Monoclinic V4Cr3Fe from first principles

V4Cr3Fe was modelled from VCr (Imma) by replacing 25% of the Cr by Fe in an ordered pattern.

The geometry is from r2SCAN (500 eV cutoff) under symmetry constraints. Values from the hybrid HSE06, PBEsol and the machine-learned potential MACE-MPA-0 follow a separate relaxation.

Computing times, on virtual CPUs of a shared AMD EPYC server
Method | k-points | One run
r2SCAN | 9×9×8 | 3 min on 1 CPU
PBEsol | 9×9×8 | 1.8 min on 1 CPU
r2SCAN (second run) | 9×9×8 | 1.7 min on 1 CPU
HSE06 | 7×7×7 | 76 s on 6 CPUs
MACE-MPA-0 | n/a | under 1 s on 1 CPU
One run is the wall time to compute the 8-atom cell from scratch, at fixed geometry with those k-points, plus any analysis of its bands, orbitals and charges, which differs between methods.

The properties listed below are for a state with no moment on Cr or Fe. HSE06 tends to make a metal's bands too wide and its moments too large, so a GGA is often nearer to measurement. The density of states is a broadened average over interpolated bands, and can be 20% or more from the value at the Fermi level itself.

Property | r2SCAN | HSE06 | PBEsol | MACE-MPA-0
Formation energy (eV/atom) | 0.034 | 0.383 | −0.127 | −0.062
Volume per atom (Å³) | 11.98 | 11.80 | 11.76 | 12.35
Bulk modulus (GPa) | n/a | n/a | 246 | 224
Density of states within 0.4 eV of E_F (states/eV per atom) | 0.66 | 0.46 | 0.73 | n/a
Shear modulus (GPa) | n/a | n/a | 101 | 86
Debye temperature from elasticity (K) | n/a | n/a | 543 | 506

It has no band gap in r2SCAN, and the states at the Fermi level are mainly V d and Cr d. It has none in HSE06 either.

At 0 K, r2SCAN finds no imaginary vibration at the zone centre. In r2SCAN it is unstable against its elements.

data_V4Cr3Fe
_symmetry_space_group_name_H-M 'C2'
_symmetry_Int_Tables_number 5
_cell_length_a 4.958
_cell_length_b 8.266
_cell_length_c 4.945
_cell_angle_alpha 90
_cell_angle_beta 108.94
_cell_angle_gamma 90
loop_
_atom_site_label
_atom_site_fract_x
_atom_site_fract_y
_atom_site_fract_z
V1 0 0.7459 0
V2 0 0.2463 0.5
V3 0.2486 0.0033 0.2504
Fe1 0 0.7507 0.5
Cr1 0 0.2552 0
Cr2 0.2491 0.4976 0.248